Relaxed structures: Ir5Rh4

Films of Ir5Rh4 were cut with (001) or (010) faces. Each has the bulk's composition, and bare surfaces. Indices refer to the conventional cell of the ordered crystal (Immm). On the cubic axes of the simpler crystal in which Rh and Ir aren't told apart, (001) is of the type {100} and (010) is of the type {110}. The in-plane lattice was held at the bulk's, and all atoms relaxed.

The (010) surface of Ir5Rh4 (Immm), 8.1 Å film, relaxed in r2SCAN:
18
Lattice="11.4733 0 0 0 2.7036 0 0 0 19.7576" pbc="T T F"
Rh 0 0 6.641
Ir 3.805 0 6.634
Ir 7.669 0 6.634
Ir 5.737 1.352 7.805
Rh 1.903 1.352 7.854
Rh 9.57 1.352 7.854
Rh 0 0 9.214
Ir 3.815 0 9.196
Ir 7.658 0 9.196
Rh 5.737 1.352 10.544
Ir 1.922 1.352 10.562
Ir 9.552 1.352 10.562
Rh 3.834 0 11.904
Rh 7.64 0 11.904
Ir 0 0 11.952
Ir 1.932 1.352 13.124
Rh 5.737 1.352 13.116
Ir 9.541 1.352 13.124

The (010) surface of Ir5Rh4 (Immm), 8.1 Å film, relaxed in PBEsol:
18
Lattice="11.4257 0 0 0 2.6917 0 0 0 19.7576" pbc="T T F"
Ir 3.786 0 6.64
Ir 7.64 0 6.64
Rh 0 0 6.656
Ir 5.713 1.346 7.813
Rh 1.896 1.346 7.863
Rh 9.53 1.346 7.863
Rh 0 0 9.223
Ir 3.802 0 9.205
Ir 7.624 0 9.205
Rh 5.713 1.346 10.534
Ir 1.911 1.346 10.553
Ir 9.515 1.346 10.553
Ir 0 0 11.944
Rh 3.817 0 11.894
Rh 7.609 0 11.894
Ir 1.927 1.346 13.117
Rh 5.713 1.346 13.102
Ir 9.499 1.346 13.117
